Computed properties of Y2Rh3Cu (R-3m)

Y2Rh3Cu was modelled from Y2Ru3Cu (R-3m) by replacing Ru by Rh.

Our DFT code relaxed the cell in PBEsol, with our DFT code's soft PAW datasets, plane waves to 420 eV, Gaussian smearing of 0.1 eV. A copy was also relaxed with the machine-learned potential MACE-MPA-0.

Computing times, on virtual CPUs of a shared AMD EPYC server
Method | k-points | One run
PBEsol (our DFT code) | 8×8×8 | 30 s on 1 CPU
r2SCAN (our DFT code) | 8×8×8 | 47 s on 1 CPU
OFR2 (VASP) | 8×8×8 | not given
HSE06 (our DFT code) | 7×7×7 | 44 s on 4 CPUs
MACE-MPA-0 | n/a | under 1 s on 1 CPU
PBEsol+DMFT (w2dynamics) | 10×10×10 | not given
One run is the wall time to compute the 6-atom cell from scratch, at fixed geometry with those k-points, plus any analysis of its bands, orbitals and charges, which differs between methods. DMFT's k-points and times are for primitive cells, which can have fewer atoms, and one run covers its bands and all the iterations of its loop.

The plasma energy is the unscreened one, from the bands' slopes on the Fermi surface, which was sampled on a fine grid of its own, and not on the k-mesh. It is not the plasmon's energy, which is shifted by transitions between bands. Among metals that have been measured, Drude fits to optical data mostly come within 10% of such values for simple and noble metals. They are up to about 40% lower for transition metals and their compounds, and lower still for strongly correlated ones. The mean over directions is a root mean square. The resistivity is only the part that phonons cause in a perfect, ordered crystal, by the Boltzmann equation with harmonic phonons and no thermal expansion. In tests, half of 74 compounds measured 1.1 to 2 times r2SCAN's value, or 1.2 to 2.1 times PBEsol's, in part from their defects. A quarter measured more, carbides often several times as much, and a few about a third less than was computed. The mean over directions is the inverse of the mean conductivity, and is near a polycrystal's value.

The crystal is trigonal (R-3m). Its primitive cell in extended XYZ format, in Å:
6
Lattice="2.6755 1.5447 4.0696 -2.6755 1.5447 4.0696 0 -3.0894 4.0696" pbc="T T T"
Cu 0 0 0
Y 0 0 4.55
Y 0 0 7.659
Rh 0 -1.545 2.035
Rh 1.338 0.772 2.035
Rh -1.338 0.772 2.035

Method | Formation energy (eV/atom) | Volume per atom (Å³) | Resistivity from phonons at 300 K (mean over directions), in μΩ cm | Drude plasma energy (mean over directions), in eV
PBEsol | −0.626 | 16.82 | 27.5 | 4.11
MACE-MPA-0 | −0.643 | 17.84 | n/a | n/a

It has no band gap in PBEsol. It has none in HSE06 either. Dynamical mean-field theory (PBEsol+DMFT in w2dynamics; U = 4.5 eV and J = 0.67 eV on Rh d) describes the paramagnet at 600 K. Such results depend on U and J. The paramagnet is a Fermi liquid. It has a mass enhancement of 1.1 and no large unscreened d moment.

At 0 K, PBEsol finds no imaginary vibration in a supercell of 48 atoms.